Computed properties of Mg2Cd2CoCu3 (P4/mmm)

Mg2Cd2CoCu3 was built from Mg4IrCu3 (P4/mmm) by replacing Ir by Co, then making a 2 + 2 superlattice of Mg and Cd (001) planes.

How was it computed?
We optimised the atoms and lattice with plane-wave PBEsol in VASP, keeping the symmetry. We then ran the hybrid HSE06 (our DFT code) on the result.

Computing times, on virtual CPUs of a shared AMD EPYC server
Method | k-points | One run
PBEsol (VASP) | 7×7×3 | not given
r2SCAN-L (VASP) | 7×7×3 | not given
r2SCAN (our DFT code) | 7×7×3 | 54 s on 2 CPUs
HSE06 (our DFT code) | 7×7×3 | 88 s on 16 CPUs
HSEsol (our DFT code) | 7×7×3 | 87 s on 16 CPUs
One run is the wall time to compute the 16-atom cell from scratch, at fixed geometry with those k-points, plus any analysis of its bands, orbitals and charges, which differs between methods.

The anisotropy is the energy with the spins across an axis, as a mean over such directions, less that with them along it. Here that axis is the crystal's main axis of symmetry. It is the spin-orbit part alone, with no dipolar or shape energy, for a perfectly ordered crystal at 0 K, from the magnetic force theorem on a finer k-mesh than the one listed (in the first method, 15×15×5). In tests on 17 metals, PBEsol gave the measured sign for 16, but came within a factor of two for only 10. HSE06 tends to make a metal's bands too wide and its moments too large, so a GGA is often nearer to measurement. Bulk Mg2Cd2CoCu3 (2 + 2 superlattice) was computed with parallel spins. At its relaxed geometry under PBEsol, one antiparallel start ends about 35 meV per magnetic atom higher, and no other order was tried.

What does the calculation predict?
Formation energy (eV/atom): PBEsol gives 0.075
Spin moment per atom (μB): PBEsol gives 0.13, HSE06 gives 0.22
Volume per atom (Å³): PBEsol gives 14.94
Magnetocrystalline anisotropy (positive for an easy axis), in meV/atom: PBEsol gives 0.010

It has no band gap in PBEsol. It has none in HSE06 or HSEsol either.

What is known of its stability?
At 0 K, PBEsol in our DFT code finds no imaginary vibration at the zone centre. In PBEsol it is unstable against its elements.

Where are the atoms?
The crystal is tetragonal (P4/mmm). Its primitive cell in extended XYZ format, in Å:
16
Lattice="4.406 0 0 0 4.406 0 0 0 12.3154" pbc="T T T"
Cd 0 2.203 1.491
Cd 0 2.203 4.667
Cd 2.203 0 1.491
Cd 2.203 0 4.667
Mg 0 2.203 7.691
Mg 0 2.203 10.783
Mg 2.203 0 7.691
Mg 2.203 0 10.783
Cu 0 0 3.079
Cu 0 0 9.237
Cu 2.203 2.203 12.255
Cu 2.203 2.203 6.218
Cu 2.203 2.203 3.079
Cu 2.203 2.203 9.237
Co 0 0 12.259
Co 0 0 6.214